Relaxed structures: Mg3ZnO4

In Mg3ZnO4, every Zn atom was replaced by Cd or Hg. Each began in the structure of Mg3ZnO4, and the atoms and the lattice relaxed within its symmetry.

Mg3ZnO4 (P-43m), relaxed in vdW-DF3-opt1 (Quantum ESPRESSO):
{"group": "P-43m", "cell": {"a": 4.564}, "sites": [["Mg", "3c", 0, 0.5, 0.5], ["O", "4e", 0.2522, 0.2522, 0.2522], ["Zn", "1a", 0, 0, 0]]}

Mg3CdO4 (P-43m), relaxed in r2SCAN (VASP):
{"group": "P-43m", "cell": {"a": 4.686}, "sites": [["Cd", "1a", 0, 0, 0], ["Mg", "3c", 0, 0.5, 0.5], ["O", "4e", 0.2685, 0.2685, 0.2685]]}

Mg3CdO4 (P-43m), relaxed in LDA (GPAW):
{"group": "P-43m", "cell": {"a": 4.631}, "sites": [["Cd", "1a", 0, 0, 0], ["Mg", "3c", 0, 0.5, 0.5], ["O", "4e", 0.2669, 0.2669, 0.2669]]}

Mg3CdO4 (P-43m), relaxed in vdW-DF3-opt1 (Quantum ESPRESSO):
{"group": "P-43m", "cell": {"a": 4.692}, "sites": [["Cd", "1a", 0, 0, 0], ["Mg", "3c", 0, 0.5, 0.5], ["O", "4e", 0.2681, 0.2681, 0.2681]]}

Mg3CdO4 (P-43m), relaxed in WC (SIESTA):
{"group": "P-43m", "cell": {"a": 4.72}, "sites": [["Cd", "1a", 0, 0, 0], ["Mg", "3c", 0, 0.5, 0.5], ["O", "4e", 0.2668, 0.2668, 0.2668]]}

Mg3HgO4 (P-43m), relaxed in PBEsol (Quantum ESPRESSO):
{"group": "P-43m", "cell": {"a": 4.719}, "sites": [["Hg", "1a", 0, 0, 0], ["Mg", "3c", 0, 0.5, 0.5], ["O", "4e", 0.2732, 0.2732, 0.2732]]}

Mg3HgO4 (P-43m), relaxed in LDA (GPAW):
{"group": "P-43m", "cell": {"a": 4.665}, "sites": [["Hg", "1a", 0, 0, 0], ["Mg", "3c", 0, 0.5, 0.5], ["O", "4e", 0.2731, 0.2731, 0.2731]]}

Mg3HgO4 (P-43m), relaxed in vdW-DF3-opt1 (Quantum ESPRESSO):
{"group": "P-43m", "cell": {"a": 4.723}, "sites": [["Hg", "1a", 0, 0, 0], ["Mg", "3c", 0, 0.5, 0.5], ["O", "4e", 0.2741, 0.2741, 0.2741]]}

Mg3HgO4 (P-43m), relaxed in WC (SIESTA):
{"group": "P-43m", "cell": {"a": 4.745}, "sites": [["Hg", "1a", 0, 0, 0], ["Mg", "3c", 0, 0.5, 0.5], ["O", "4e", 0.2723, 0.2723, 0.2723]]}

Mg3CdO4 (P-43m), held on the lattice of Mg3ZnO4, relaxed in r2SCAN (VASP):
{"group": "P-43m", "cell": {"a": 4.555}, "sites": [["Cd", "1a", 0, 0, 0], ["Mg", "3c", 0, 0.5, 0.5], ["O", "4e", 0.2697, 0.2697, 0.2697]]}

Mg3CdO4 (P-43m), held on the lattice of Mg3ZnO4, relaxed in PBEsol (Quantum ESPRESSO):
{"group": "P-43m", "cell": {"a": 4.563}, "sites": [["Cd", "1a", 0, 0, 0], ["Mg", "3c", 0, 0.5, 0.5], ["O", "4e", 0.2687, 0.2687, 0.2687]]}

Mg3CdO4 (P-43m), held on the lattice of Mg3ZnO4, relaxed in LDA (GPAW):
{"group": "P-43m", "cell": {"a": 4.506}, "sites": [["Cd", "1a", 0, 0, 0], ["Mg", "3c", 0, 0.5, 0.5], ["O", "4e", 0.2681, 0.2681, 0.2681]]}

Mg3CdO4 (P-43m), held on the lattice of Mg3ZnO4, relaxed in vdW-DF3-opt1 (Quantum ESPRESSO):
{"group": "P-43m", "cell": {"a": 4.564}, "sites": [["Cd", "1a", 0, 0, 0], ["Mg", "3c", 0, 0.5, 0.5], ["O", "4e", 0.2693, 0.2693, 0.2693]]}

Mg3CdO4 (P-43m), held on the lattice of Mg3ZnO4, relaxed in WC (SIESTA):
{"group": "P-43m", "cell": {"a": 4.588}, "sites": [["Cd", "1a", 0, 0, 0], ["Mg", "3c", 0, 0.5, 0.5], ["O", "4e", 0.2682, 0.2682, 0.2682]]}
